LuScO2 (R-3m)

The starting structure is a calculated one from the Alexandria database (agm002228303).

How was it computed?
The geometry is from r2SCAN (our DFT code, 500 eV cutoff) under symmetry constraints. Values from PBEsol (our DFT code) and the machine-learned potential MACE-MPA-0 follow a separate relaxation.

Computing times, on virtual CPUs of a shared AMD EPYC server
Method | k-points | One run
r2SCAN (our DFT code) | 10×10×10 | 29 s on 1 CPU
r2SCAN (VASP) | 10×10×10 | not given
PBEsol (our DFT code) | 10×10×10 | 23 s on 1 CPU
r2SCAN+D3(BJ)-ATM (our DFT code) | 10×10×10 | 30 s on 1 CPU
MS-B86bl (VASP) | 10×10×10 | not given
HSE06 (our DFT code) | 4×4×4 | 39 s on 1 CPU
LC-ωPBE+SOC (our DFT code) | 4×4×4 | 2.4 min on 8 CPUs
MACE-MPA-0 | n/a | under 1 s on 1 CPU
One run is the wall time to compute the 4-atom cell from scratch, at fixed geometry with those k-points, plus any analysis of its bands, orbitals and charges, which differs between methods. Semilocal runs correct the energies, forces and stresses of HSE06 (our DFT code) and LC-ωPBE+SOC (our DFT code) for a coarse k-mesh, and a single run's time leaves them out.

Where are the atoms?
data_LuScO2
_symmetry_space_group_name_H-M 'R-3m'
_symmetry_Int_Tables_number 166
_cell_length_a 3.467
_cell_length_b 3.467
_cell_length_c 18.282
_cell_angle_alpha 90
_cell_angle_beta 90
_cell_angle_gamma 120
loop_
_atom_site_label
_atom_site_fract_x
_atom_site_fract_y
_atom_site_fract_z
O1 0 0 0.3893
Sc1 0 0 0.5
Lu1 0 0 0

Lu has 6 O at 2.25 Å.

What does the calculation predict?
Formation energy (eV/atom): r2SCAN gives −3.154, PBEsol gives −2.963, MACE-MPA-0 gives −3.070
Bulk modulus (GPa): PBEsol gives 130, MACE-MPA-0 gives 113
Shear modulus (GPa): PBEsol gives 59, MACE-MPA-0 gives 54

What is known of its stability?
At 0 K, PBEsol finds no imaginary vibration at the zone centre, though MACE-MPA-0 finds it unstable, with imaginary vibration in a supercell of 16 atoms (down to 137i cm⁻¹).